Relaxed structures: Cr2Rh3

In Cr2Rh3, every Rh atom was replaced by Co, Ni, Ir or Pt. Each began in the structure of Cr2Rh3, and the atoms and the lattice relaxed within its symmetry.

Cr2Rh3 (I4/mmm), relaxed in PBEsol (VASP):
{"group": "I4/mmm", "cell": {"a": 2.637, "c": 18.182}, "sites": [["Cr", "4e", 0, 0, 0.4003], ["Rh", "2a", 0, 0, 0], ["Rh", "4e", 0, 0, 0.1935]]}

Cr2Rh3 (I4/mmm), relaxed in MS0 (VASP):
{"group": "I4/mmm", "cell": {"a": 2.637, "c": 18.243}, "sites": [["Cr", "4e", 0, 0, 0.4004], ["Rh", "2a", 0, 0, 0], ["Rh", "4e", 0, 0, 0.1939]]}

Cr2Co3 (I4/mmm), spin-polarized, relaxed in r2SCAN (VASP) (doubtful):
{"group": "I4/mmm", "cell": {"a": 2.437, "c": 18.067}, "sites": [["Co", "2a", 0, 0, 0], ["Co", "4e", 0, 0, 0.2011], ["Cr", "4e", 0, 0, 0.4025]]}

Cr2Ni3 (I4/mmm), relaxed in r2SCAN (VASP):
{"group": "I4/mmm", "cell": {"a": 2.414, "c": 18.277}, "sites": [["Cr", "4e", 0, 0, 0.3979], ["Ni", "2a", 0, 0, 0], ["Ni", "4e", 0, 0, 0.2003]]}

Cr2Ir3 (I4/mmm), relaxed in r2SCAN (VASP):
{"group": "I4/mmm", "cell": {"a": 2.676, "c": 18.386}, "sites": [["Cr", "4e", 0, 0, 0.4006], ["Ir", "2a", 0, 0, 0], ["Ir", "4e", 0, 0, 0.1933]]}

Cr2Pt3 (I4/mmm), spin-polarized, relaxed in MS0 (VASP) (doubtful):
{"group": "I4/mmm", "cell": {"a": 2.752, "c": 18.641}, "sites": [["Cr", "4e", 0, 0, 0.4], ["Pt", "2a", 0, 0, 0], ["Pt", "4e", 0, 0, 0.1937]]}

Cr2Pt3 (I4/mmm), spin-polarized, relaxed in r2SCAN (VASP) (doubtful):
{"group": "I4/mmm", "cell": {"a": 2.855, "c": 18.249}, "sites": [["Cr", "4e", 0, 0, 0.401], ["Pt", "2a", 0, 0, 0], ["Pt", "4e", 0, 0, 0.1936]]}

Cr2Ni3 (I4/mmm), held on the lattice of Cr2Rh3, relaxed in PBEsol (VASP):
{"group": "I4/mmm", "cell": {"a": 2.637, "c": 18.182}, "sites": [["Cr", "4e", 0, 0, 0.3985], ["Ni", "2a", 0, 0, 0], ["Ni", "4e", 0, 0, 0.1963]]}

Cr2Ni3 (I4/mmm), held on the lattice of Cr2Rh3, relaxed in r2SCAN (VASP):
{"group": "I4/mmm", "cell": {"a": 2.651, "c": 18.274}, "sites": [["Cr", "4e", 0, 0, 0.3986], ["Ni", "2a", 0, 0, 0], ["Ni", "4e", 0, 0, 0.1964]]}
